Relaxed structures: ZrCoGe

Biaxial strain was applied to ZrCoGe in the (001) plane. Positive strain is tensile. The atoms and the rest of the lattice relaxed, so that the only stress is the imposed one.

ZrCoGe (Pnma), -0.5% biaxial strain in the (001) plane, relaxed in r2SCAN:
{"group": "Pnma", "cell": {"a": 6.51, "b": 3.902, "c": 7.205}, "sites": [["Co", "4c", 0.1403, 0.75, 0.5702], ["Ge", "4c", 0.2253, 0.25, 0.3969], ["Zr", "4c", 0.0075, 0.75, 0.2007]]}

ZrCoGe (Pnma), -0.5% biaxial strain in the (001) plane, relaxed in PBEsol:
{"group": "Pnma", "cell": {"a": 6.453, "b": 3.878, "c": 7.172}, "sites": [["Co", "4c", 0.1429, 0.75, 0.57], ["Ge", "4c", 0.2246, 0.25, 0.3954], ["Zr", "4c", 0.0085, 0.75, 0.1987]]}

ZrCoGe (Pnma), -0.5% biaxial strain in the (001) plane, relaxed in HSE06:
{"group": "Pnma", "cell": {"a": 6.506, "b": 3.895, "c": 7.159}, "sites": [["Co", "4c", 0.134, 0.75, 0.5692], ["Ge", "4c", 0.2289, 0.25, 0.3982], ["Zr", "4c", 0.0073, 0.75, 0.2044]]}

ZrCoGe (Pnma), +0.5% biaxial strain in the (001) plane, relaxed in r2SCAN:
{"group": "Pnma", "cell": {"a": 6.576, "b": 3.942, "c": 7.142}, "sites": [["Co", "4c", 0.1387, 0.75, 0.5695], ["Ge", "4c", 0.225, 0.25, 0.397], ["Zr", "4c", 0.0048, 0.75, 0.2016]]}

ZrCoGe (Pnma), +0.5% biaxial strain in the (001) plane, relaxed in PBEsol:
{"group": "Pnma", "cell": {"a": 6.517, "b": 3.917, "c": 7.104}, "sites": [["Co", "4c", 0.1416, 0.75, 0.5695], ["Ge", "4c", 0.224, 0.25, 0.3957], ["Zr", "4c", 0.0055, 0.75, 0.1996]]}

ZrCoGe (Pnma), +0.5% biaxial strain in the (001) plane, relaxed in HSE06:
{"group": "Pnma", "cell": {"a": 6.571, "b": 3.934, "c": 7.101}, "sites": [["Co", "4c", 0.1325, 0.75, 0.5684], ["Ge", "4c", 0.2285, 0.25, 0.3981], ["Zr", "4c", 0.0052, 0.75, 0.2049]]}

ZrCoGe (Pnma), +1% biaxial strain in the (001) plane, relaxed in r2SCAN:
{"group": "Pnma", "cell": {"a": 6.608, "b": 3.961, "c": 7.11}, "sites": [["Co", "4c", 0.1379, 0.75, 0.5692], ["Ge", "4c", 0.2248, 0.25, 0.397], ["Zr", "4c", 0.0035, 0.75, 0.202]]}

ZrCoGe (Pnma), +1% biaxial strain in the (001) plane, relaxed in PBEsol:
{"group": "Pnma", "cell": {"a": 6.55, "b": 3.936, "c": 7.071}, "sites": [["Co", "4c", 0.1409, 0.75, 0.5693], ["Ge", "4c", 0.2236, 0.25, 0.3958], ["Zr", "4c", 0.004, 0.75, 0.2]]}

ZrCoGe (Pnma), +1% biaxial strain in the (001) plane, relaxed in HSE06:
{"group": "Pnma", "cell": {"a": 6.604, "b": 3.953, "c": 7.073}, "sites": [["Co", "4c", 0.1318, 0.75, 0.568], ["Ge", "4c", 0.2283, 0.25, 0.398], ["Zr", "4c", 0.0041, 0.75, 0.2051]]}

ZrCoGe (Pnma), +1% biaxial strain in the (001) plane, other dimensions held, relaxed in r2SCAN:
{"group": "Pnma", "cell": {"a": 6.608, "b": 3.961, "c": 7.174}, "sites": [["Co", "4c", 0.1378, 0.75, 0.5695], ["Ge", "4c", 0.2252, 0.25, 0.3973], ["Zr", "4c", 0.0046, 0.75, 0.2025]]}

ZrCoGe (Pnma), +1% biaxial strain in the (001) plane, other dimensions held, relaxed in PBEsol:
{"group": "Pnma", "cell": {"a": 6.55, "b": 3.936, "c": 7.138}, "sites": [["Co", "4c", 0.1409, 0.75, 0.5695], ["Ge", "4c", 0.2241, 0.25, 0.3961], ["Zr", "4c", 0.0052, 0.75, 0.2003]]}

ZrCoGe (Pnma), +1% biaxial strain in the (001) plane, other dimensions held, relaxed in HSE06:
{"group": "Pnma", "cell": {"a": 6.604, "b": 3.953, "c": 7.13}, "sites": [["Co", "4c", 0.1316, 0.75, 0.5682], ["Ge", "4c", 0.2288, 0.25, 0.3984], ["Zr", "4c", 0.005, 0.75, 0.2057]]}
